Relaxed structures: MnAlGe

Films of MnAlGe with (100) faces were cut to different thicknesses. Each has the bulk's composition, and bare surfaces. The in-plane lattice was held at the bulk's, and all atoms relaxed.

The (100) surface of MnAlGe (P4/nmm), 3.8 Å film, spin-polarized, relaxed in PBEsol (VASP):
6
Lattice="3.8487 0 0 0 5.8248 0 0 0 14.9241" pbc="T T F"
Ge 0 1.422 6.142
Mn 1.924 5.736 6.575
Al 0 3.884 6.889
Al 1.924 1.941 8.036
Mn 0 0.088 8.349
Ge 1.924 4.402 8.782
